Computed properties of Mg6CdO7 (I4/mmm)

This crystal was derived from Mg6ZnO7 (I4/mmm; itself made from MgO by substitution) by replacing Zn by Cd.

r2SCAN: meta-GGA DFT (VASP), gave the structure
HSE06: hybrid DFT (VASP), at the r2SCAN geometry
PBEsol: plane-wave DFT (VASP), relaxed for itself

Computing times, on virtual CPUs of a shared Intel Xeon server
Method | k-points | One run
r2SCAN (VASP) | 11×11×11 | 3.5 min on 12 CPUs
PBEsol (VASP) | 11×11×11 | 4.6 min on 2 CPUs
v2-sregTM (VASP) | 11×11×11 | 5.6 min on 4 CPUs
HSE06 (VASP) | 10×10×10 | 4.4 h on 16 CPUs
HSE06+BSE (VASP) | 7×7×7 | 51 min on 16 CPUs
One run is the wall time to compute the 14-atom cell from scratch, at fixed geometry with those k-points, plus any analysis of its bands, orbitals and charges, which differs between methods. HSE06 (VASP) takes its exact exchange from every second k-point along each axis. The time of a method with +BSE in its name includes its semilocal bands and screening, but not the run whose gap it borrows.

The crystal is tetragonal (I4/mmm). Its primitive cell in POSCAR format:
Mg6CdO7
1.0
0 -3.0501 0
-3.0501 0 0
1.5251 -1.5251 -15.0548
O Mg Cd
7 6 1
Direct
0.647 0.353 0.7059
0.079 0.921 0.8419
0.5 0.5 0
0.921 0.079 0.1581
0.353 0.647 0.2941
0.7842 0.2158 0.4315
0.2158 0.7842 0.5685
0.7157 0.2843 0.5686
0.1473 0.8527 0.7054
0.5779 0.4221 0.8442
0.4221 0.5779 0.1558
0.8527 0.1473 0.2946
0.2843 0.7157 0.4314
0 0 0

Mg has 6 O at 2.06 to 2.35 Å; Cd has 6 O at 2.16 to 2.38 Å.

Property | r2SCAN | HSE06 | PBEsol
Band gap (eV) | 2.06 | 2.98 | 1.44
Formation energy (eV/atom) | −2.713 | n/a | −2.514
Volume per atom (Å³) | 10.00 | n/a | 10.06
Bulk modulus (GPa) | n/a | n/a | 155
Harmonic-mean electron mass (m_e) | 0.461 | n/a | 0.406
Harmonic-mean hole mass (m_e) | 0.63 | n/a | 0.61

In r2SCAN the gap is indirect; the valence edge is mainly O p and Cd d; the conduction edge is mainly Cd s and O s. Excitons were added by the Bethe-Salpeter equation (HSE06+BSE, in VASP), on r2SCAN bands moved rigidly to the gap of HSE06. In tests, such excitons' binding energies lay 10 to 90% above those of published calculations. The ions are held still. In a polar crystal their screening weakens the real binding, at times severalfold if it is well under 1 eV. The equation's k-mesh and limited bands can put its refractive index 5% off, or 10% near the absorption edge. HSE06's gap is often 1 to 3 eV too narrow in a wide-gap crystal, and about 1 eV in a thin film, which puts the excitons too low by as much, and an index up to 15% too high. In HSE06+BSE, the lowest direct exciton's binding energy is 0.53 eV, the lowest bright exciton's energy is 4.12 eV and the mean refractive index at 589 nm is 1.85. The binding energy counts from the smallest direct gap, and that exciton is bright.

At 0 K, PBEsol finds it unstable, with imaginary vibration at the zone centre (down to 110i cm⁻¹).